Relaxed structures: ZnGeN2

The amount of Ag in ZnGeN2 was varied, by putting it in place of one Zn atom in cells of 28 and 16 atoms. In each cell the atoms and the lattice relaxed.

Ag substituting for Zn in ZnGeN2 (R3m), 14.3% Ag, spin-polarized, relaxed in PBE:
{"group": "R3", "cell": {"a": 8.537, "c": 16.197}, "sites": [["Ag", "3a", 0, 0, 0.7861], ["Ge", "3a", 0, 0, 0.2795], ["Ge", "9b", 0.048, 0.2397, 0.948], ["Ge", "9b", 0.1424, 0.7142, 0.2769], ["N", "3a", 0, 0, 0.1674], ["N", "3a", 0, 0, 0.6462], ["N", "9b", 0.05, 0.2552, 0.8376], ["N", "9b", 0.0509, 0.2382, 0.3254], ["N", "9b", 0.1398, 0.7139, 0.1651], ["N", "9b", 0.1432, 0.7152, 0.6575], ["Zn", "9b", 0.0476, 0.2356, 0.4566], ["Zn", "9b", 0.1436, 0.7144, 0.7899]]}
